Tetragonal Ti4MnAs from first principles

The starting structure is that of Zr4CoP (P4/mcc), with Co replaced by Mn, Zr replaced by Ti, and P replaced by As.

VASP relaxed the atoms and the lattice in PBE, with PBE PAW potentials (Ti_pv, Mn_pv, As), a 520 eV cutoff, Gaussian smearing of 0.1 eV and 5×5×5 k-points along the computed cell's own vectors. The spins are collinear and spin–orbit coupling is left out, so no moment has an orbital part. An atom's moment is the part within a sphere round it, so the atoms' moments needn't add up to the cell's.

Computing times, on virtual CPUs of a shared Intel Xeon server
Method | k-points | Work | Runs | Total CPU time
PBE (VASP) | 5×5×5 | 1 cell of 12 atoms, relaxed | 8 | 4.5 h
A total includes any relaxation, mostly from another method's geometry, and further runs for band edges, spin states, other properties or references, whose cells and meshes can differ.

The PBE formation energy is against the pure elements, each relaxed by the same method, and has no fitted corrections. In a test on known compounds, such values lay typically 0.05 eV per atom from measured enthalpies, and over 0.18 in one case of ten. It doesn't show whether the crystal is stable against other compounds.

The crystal is tetragonal, P4/mcc (No. 124), with a = 5.975 Å, c = 5.429 Å. These and the sites are of the conventional cell, and the computed one has 12 atoms.

Element | Site | Position | Spin moment in PBE (μB)
Ti | 8m | 0.1555, 0.3136, 0 | 0.00
Mn | 2a | 0, 0, 1/4 | 0.00
As | 2c | 1/2, 1/2, 1/4 | 0.00

Property | Method and value
Net spin moment of the 12-atom cell | PBE gives 0.00 μB
Formation energy | PBE gives −0.373 eV/atom
Volume | PBE gives 16.15 Å³ per atom

In PBE the state given has no atom with a moment of 0.1 μB or more, and no gap or one of under 0.1 eV. Its spins started with sizes of 4 μB on Mn. The crystal was first relaxed from a start with parallel spins, and two other patterns of signs were then tried at that geometry. Both ended with much the same moments as the first. An order that wasn't tried may lie lower. The relaxation kept the symmetry of the atoms and their starting spins. Any distortions of under 0.02 Å were then averaged out.